Relaxed structures: CsCdBr3

In CsCdBr3, every Cd atom was replaced by Mg or Ca. Each began in the structure of CsCdBr3, and the atoms and the lattice relaxed within its symmetry.

CsCdBr3 (P63/mmc), relaxed in PBE+D3(BJ) (VASP):
{"group": "P6_3/mmc", "cell": {"a": 7.699, "c": 6.751}, "sites": [["Br", "6h", 0.1675, 0.3349, 0.25], ["Cd", "2a", 0, 0, 0], ["Cs", "2d", "1/3", "2/3", 0.75]]}

CsMgBr3 (P63/mmc), relaxed in PBE+D3(BJ) (VASP):
{"group": "P6_3/mmc", "cell": {"a": 7.605, "c": 6.477}, "sites": [["Br", "6h", 0.1613, 0.3226, 0.25], ["Cs", "2d", "1/3", "2/3", 0.75], ["Mg", "2a", 0, 0, 0]]}

CsCaBr3 (P63/mmc), relaxed in PBE+D3(BJ) (VASP):
{"group": "P6_3/mmc", "cell": {"a": 7.776, "c": 7.068}, "sites": [["Br", "6h", 0.1685, 0.3369, 0.25], ["Ca", "2a", 0, 0, 0], ["Cs", "2d", "1/3", "2/3", 0.75]]}

CsCaBr3 (P63/mmc), relaxed in LDA (CP2K):
{"group": "P6_3/mmc", "cell": {"a": 7.496, "c": 6.95}, "sites": [["Br", "6h", 0.1716, 0.3432, 0.25], ["Ca", "2a", 0, 0, 0], ["Cs", "2d", "1/3", "2/3", 0.75]]}

CsMgBr3 (P63/mmc), held on the lattice of CsCdBr3, relaxed in PBE+D3(BJ) (VASP):
{"group": "P6_3/mmc", "cell": {"a": 7.7, "c": 6.751}, "sites": [["Br", "6h", 0.1581, 0.3161, 0.25], ["Cs", "2d", "1/3", "2/3", 0.75], ["Mg", "2a", 0, 0, 0]]}

CsMgBr3 (P63/mmc), held on the lattice of CsCdBr3, relaxed in r2SCAN (our DFT code):
{"group": "P6_3/mmc", "cell": {"a": 7.761, "c": 6.763}, "sites": [["Br", "6h", 0.1566, 0.3133, 0.25], ["Cs", "2d", "1/3", "2/3", 0.75], ["Mg", "2a", 0, 0, 0]]}

CsMgBr3 (P63/mmc), held on the lattice of CsCdBr3, relaxed in LDA (CP2K):
{"group": "P6_3/mmc", "cell": {"a": 7.454, "c": 6.603}, "sites": [["Br", "6h", 0.1638, 0.3277, 0.25], ["Cs", "2d", "1/3", "2/3", 0.75], ["Mg", "2a", 0, 0, 0]]}
